Computed properties of Pb2GeSi (C2/m)

This crystal was built from Sn2GeSi (C2/m; itself made from Sn by substitution) by replacing Sn by Pb.

PBE: plane-wave DFT (VASP), gave the structure
PET-OMat-S: machine-learned potential, relaxed for itself

Computing times, on virtual CPUs of a shared server
Method | k-points | One run
PBE (VASP) | 9×9×5 | 3.7 min on 8 CPUs
PET-OMat-S | n/a | under 1 s on 1 CPU
One run is the wall time to compute the 8-atom cell from scratch, at fixed geometry with those k-points, plus any analysis of its bands, orbitals and charges, which differs between methods.

The cell's proportions changed by 79% as it relaxed. A machine-learned potential finds that this structure, once disturbed, distorts and gains at least 48 meV per atom. The density of states is a broadened average over interpolated bands, and can be 20% or more from the value at the Fermi level itself.

The crystal is monoclinic, C2/m (No. 12), with a = 12.869 Å, b = 3.595 Å, c = 10.364 Å, β = 103.6°. Its sites are Si 4i (0.2516, 0, 0.0699); Ge 4i (0.0716, 0, 0.1077); Pb 4i (0.5370, 0, 0.3150), 4i (0.2844, 0, 0.3573).

At 0 K, local-orbital PBE in the program CP2K finds almost no stiffness against one strain. In PBE it is unstable against its elements.

Property | PBE | PET-OMat-S
Formation energy (eV/atom) | 0.256 | 0.255
Volume per atom (Å³) | 29.13 | 29.54
Bulk modulus (GPa) | n/a | 28
Density of states at E_F (states/eV per atom) | 0.39 | n/a
Highest phonon at Γ (cm⁻¹) | n/a | 479

It has no band gap in PBE.